Relaxed structures: ScTaB2

Films of ScTaB2 were cut with (100) or (110) faces. Each has the bulk's composition, and bare surfaces. Indices refer to the conventional cell of the ordered crystal (Pmn21). The in-plane lattice was held at the bulk's, and all atoms relaxed.

The (110) surface of ScTaB2 (Pmn21), 8.4 Å film, relaxed in PBEsol (VASP):
24
Lattice="4.7036 0 0 0 7.1545 0 0 0 21.2242" pbc="T T F"
B 0.498 6.002 6.708
Ta 2.774 5.313 7.014
Sc 1.768 0.825 7.224
B 4.229 7.084 7.746
B 1.975 3.403 7.955
Sc 4.159 2.488 8.179
Ta 0.576 5.213 8.768
B 2.846 4.397 9.147
B 0.449 0.385 9.279
Ta 2.9 6.702 9.688
Sc 1.788 2.318 10.061
B 4.26 1.406 10.51
B 1.909 4.783 10.714
Sc 4.14 3.871 11.164
Ta 0.548 6.641 11.537
B 2.801 5.804 11.946
B 0.494 1.791 12.077
Ta 2.927 0.976 12.456
Sc 1.807 3.701 13.045
B 4.327 2.785 13.269
B 1.877 6.259 13.478
Sc 4.119 5.363 14
Ta 0.422 0.875 14.21
B 2.85 0.187 14.516
